Relaxed structures: RhNi

Films of RhNi with (100) faces were cut to different thicknesses. Each has the bulk's composition, and bare surfaces. The in-plane lattice was held at the bulk's, and all atoms relaxed.

RhNi (I41/amd), relaxed in PBEsol:
{"group": "I4_1/amd", "origin": 2, "cell": {"a": 3.603, "c": 7.392}, "sites": [["Ni", "4b", 0, 0.25, 0.375], ["Rh", "4a", 0, 0.25, 0.875]]}

The (100) surface of RhNi (I41/amd), 3.6 Å film, spin-polarized, relaxed in PBEsol:
8
Lattice="7.3924 0 0 0 3.6025 0 0 0 14.8013" pbc="T T F"
Rh 1.845 0 6.543
Rh 3.699 1.801 6.543
Ni 5.532 0 6.598
Ni 0.012 1.801 6.598
Ni 3.708 0 8.204
Ni 1.836 1.801 8.204
Rh 0.003 0 8.258
Rh 5.541 1.801 8.258

The (100) surface of RhNi (I41/amd), 5.4 Å film, spin-polarized, relaxed in PBEsol:
12
Lattice="7.3924 0 0 0 3.6025 0 0 0 16.6025" pbc="T T F"
Rh 1.853 0 6.539
Rh 3.691 1.801 6.539
Ni 5.521 0 6.586
Ni 0.024 1.801 6.586
Rh 0.006 0 8.301
Ni 3.68 0 8.301
Ni 1.864 1.801 8.301
Rh 5.538 1.801 8.301
Ni 5.521 0 10.017
Ni 0.024 1.801 10.017
Rh 1.853 0 10.064
Rh 3.691 1.801 10.064

The (100) surface of RhNi (I41/amd), 7.2 Å film, relaxed in PBEsol:
16
Lattice="7.3924 0 0 0 3.6025 0 0 0 18.4038" pbc="T T F"
Rh 1.853 0 6.564
Ni 5.527 0 6.563
Ni 0.018 1.801 6.563
Rh 3.692 1.801 6.564
Ni 3.701 0 8.307
Rh 7.386 0 8.279
Ni 1.843 1.801 8.307
Rh 5.551 1.801 8.279
Rh 1.855 0 10.124
Ni 5.54 0 10.097
Ni 0.005 1.801 10.097
Rh 3.689 1.801 10.124
Ni 3.714 0 11.841
Rh 7.388 0 11.84
Ni 1.83 1.801 11.841
Rh 5.549 1.801 11.84

The (100) surface of RhNi (I41/amd), 9.0 Å film, relaxed in PBEsol:
20
Lattice="7.3924 0 0 0 3.6025 0 0 0 20.2051" pbc="T T F"
Rh 1.853 0 6.555
Ni 5.522 0 6.566
Ni 0.022 1.801 6.566
Rh 3.691 1.801 6.555
Ni 3.694 0 8.3
Rh 7.39 0 8.282
Ni 1.851 1.801 8.3
Rh 5.547 1.801 8.282
Rh 1.852 0 10.103
Ni 5.54 0 10.103
Ni 0.004 1.801 10.103
Rh 3.692 1.801 10.103
Ni 3.694 0 11.905
Rh 7.39 0 11.923
Ni 1.851 1.801 11.905
Rh 5.547 1.801 11.923
Rh 1.853 0 13.65
Ni 5.522 0 13.639
Ni 0.022 1.801 13.639
Rh 3.691 1.801 13.65
